Computed properties of ZrTaCl6 (Fm-3m)

The starting structure is that of ZrVF6 (Fm-3m), with F replaced by Cl and V replaced by Ta.

Method
VASP relaxed the cell in PBEsol, with PBE PAW potentials (Cl, Zr_sv, Ta_pv), a 500 eV cutoff, Gaussian smearing of 0.1 eV. A copy was also relaxed with the machine-learned potential SevenNet-0.

Computing times, on virtual CPUs of a shared server
Method | k-points | One run
PBEsol (VASP) | 7×7×7 | 2.1 min on 1 CPU
r2SCAN (VASP) | 7×7×7 | 5.7 min on 1 CPU
SevenNet-0 | n/a | under 1 s on 1 CPU
One run is the wall time to compute the 8-atom cell from scratch, at fixed geometry with those k-points, plus any analysis of its bands, orbitals and charges, which differs between methods.

A machine-learned potential finds that this structure, once disturbed, distorts and gains at least 41 meV per atom. The density of states is a broadened average over interpolated bands, and can be 20% or more from the value at the Fermi level itself.

Structure
data_ZrTaCl6
_symmetry_space_group_name_H-M 'Fm-3m'
_symmetry_Int_Tables_number 225
_cell_length_a 9.743
_cell_length_b 9.743
_cell_length_c 9.743
_cell_angle_alpha 90
_cell_angle_beta 90
_cell_angle_gamma 90
loop_
_atom_site_label
_atom_site_fract_x
_atom_site_fract_y
_atom_site_fract_z
Cl1 0 0 0.2543
Zr1 0 0 0
Ta1 0 0 0.5

Stability
At 0 K, local-orbital PBE in the program SIESTA finds it unstable, with imaginary vibration at the zone centre (down to 34i cm⁻¹).

Properties
Property | Method and value
Formation energy (eV/atom) | PBEsol gives −1.324, SevenNet-0 gives −1.175
Volume per atom (Å³) | PBEsol gives 28.90, SevenNet-0 gives 30.26
Bulk modulus (GPa) | SevenNet-0 gives 34
Density of states at E_F (states/eV per atom) | PBEsol gives 0.52
Shear modulus (GPa) | SevenNet-0 gives 20
Debye temperature from elasticity (K) | SevenNet-0 gives 258
Highest phonon at Γ (cm⁻¹) | SevenNet-0 gives 285

It has no band gap in PBEsol, and the states at the Fermi level are mainly Ta d and Zr d. Local-orbital PBE in the program SIESTA disagrees on the highest TO phonon at Γ, giving 386 cm⁻¹.